Relaxed structures: V2Pt3S3Se7

Sheets with different numbers of (001) layers were taken from layered V2Pt3S3Se7, stacked as in the bulk. Indices refer to the conventional cell of the ordered crystal (Cm). Each sheet stands free in vacuum, and its atoms and in-plane lattice relaxed.

V2Pt3S3Se7 (Cm), spin-polarized, relaxed in rVV10:
{"group": "Cm", "cell": {"a": 30.474, "b": 3.648, "c": 5.701, "beta": 91.29}, "sites": [["Pt", "2a", 0.1926, 0, 0.0104], ["Pt", "2a", 0.3016, 0.5, 0.9917], ["Pt", "2a", 0.4943, 0.5, 0.9975], ["S", "2a", 0.1642, 0.5, 0.7532], ["S", "2a", 0.3379, 0, 0.1993], ["S", "2a", 0.4299, 0.5, 0.2562], ["Se", "2a", 0.0335, 0.5, 0.2332], ["Se", "2a", 0.067, 0, 0.776], ["Se", "2a", 0.1281, 0, 0.3043], ["Se", "2a", 0.2323, 0.5, 0.2459], ["Se", "2a", 0.2622, 0, 0.7578], ["Se", "2a", 0.3699, 0.5, 0.7489], ["Se", "2a", 0.4657, 0, 0.7081], ["V", "2a", 0.1098, 0.5, 0.014], ["V", "2a", 0.4112, 0, 0.0034]]}

A sheet of V2Pt3S3Se7 (Cm), 1 layer, spin-polarized, relaxed in r2SCAN+D3(BJ):
15
Lattice="14.9602 -0.0014 0 -0.4232 3.5347 0 0 0 16.3975" pbc="T T F"
Se 13.82 1.655 6.461
Se 10.699 3.074 6.724
Se 7.727 0.925 6.809
S 4.646 2.349 6.793
Se 2.032 0.243 6.923
V 12.142 1.454 8.129
Pt 8.671 2.831 8.111
Pt 14.386 3.515 8.111
Pt 5.672 0.679 8.238
V 3.007 2.153 8.313
S 9.942 1.19 9.263
Se 0.682 1.874 9.487
Se 6.597 2.583 9.549
S 12.482 3.287 9.583
Se 3.79 0.454 9.957

A sheet of V2Pt3S3Se7 (Cm), 1 layer, spin-polarized, relaxed in rVV10:
15
Lattice="15.2405 0.008 0 -0.4289 3.5822 0 0 0 16.3975" pbc="T T F"
Se 14.052 1.682 6.437
Se 10.921 3.124 6.699
Se 7.87 0.942 6.779
S 4.71 2.381 6.763
Se 2.068 0.248 6.902
V 12.377 1.482 8.15
Pt 8.845 2.876 8.106
Pt 14.656 3.572 8.12
Pt 5.773 0.691 8.237
V 3.071 2.184 8.302
S 10.147 1.215 9.274
Se 0.722 1.903 9.521
Se 6.737 2.623 9.585
S 12.702 3.338 9.603
Se 3.845 0.46 9.975

A sheet of V2Pt3S3Se7 (Cm), 2 layers, spin-polarized, relaxed in r2SCAN+D3(BJ):
30
Lattice="14.9686 -0.0064 0 -0.4246 3.5465 0 0 0 22.0968" pbc="T T F"
Se 13.792 1.651 6.451
S 4.655 2.356 6.7
Se 10.705 3.08 6.741
Se 2.016 0.241 6.848
Se 7.763 0.93 6.789
V 12.138 1.453 8.139
Pt 8.672 2.837 8.118
Pt 14.395 3.522 8.077
Pt 5.67 0.679 8.163
V 3.019 2.16 8.215
S 9.934 1.189 9.278
Se 0.724 1.885 9.405
Se 6.564 2.585 9.493
S 12.486 3.294 9.579
Se 3.766 0.451 9.854
Se 13.712 1.642 12.245
Se 7.607 0.911 12.526
S 4.542 2.343 12.545
Se 10.603 3.068 12.454
Se 1.891 0.226 12.671
Pt 8.555 2.823 13.811
V 12.021 1.439 13.877
Pt 14.257 3.506 13.882
Pt 5.555 0.665 13.977
V 2.886 2.144 14.04
S 9.811 1.175 14.974
Se 0.564 1.866 15.25
Se 6.492 2.576 15.275
S 12.351 3.278 15.336
Se 3.673 0.44 15.68

A sheet of V2Pt3S3Se7 (Cm), 2 layers, spin-polarized, relaxed in rVV10:
30
Lattice="15.2826 0.0039 0 -0.4311 3.6003 0 0 0 22.0968" pbc="T T F"
Se 14.039 1.681 6.435
S 4.73 2.392 6.679
Se 10.931 3.135 6.746
Se 2.048 0.245 6.828
Se 7.926 0.949 6.794
Pt 14.69 3.585 8.09
Pt 5.778 0.692 8.179
V 12.391 1.484 8.172
V 3.081 2.195 8.199
Pt 8.856 2.886 8.155
S 10.157 1.216 9.329
Se 0.758 1.917 9.44
Se 6.702 2.628 9.555
S 12.727 3.35 9.61
Se 3.805 0.456 9.869
Se 13.987 1.675 12.217
Se 10.866 3.127 12.407
Se 7.775 0.931 12.454
S 4.615 2.379 12.507
Se 1.932 0.231 12.653
Pt 8.758 2.875 13.765
V 12.29 1.471 13.888
Pt 14.559 3.569 13.893
Pt 5.68 0.68 13.952
V 2.96 2.18 14.031
S 10.041 1.202 14.952
Se 0.611 1.899 15.285
Se 6.662 2.624 15.272
S 12.597 3.334 15.346
Se 3.751 0.449 15.69
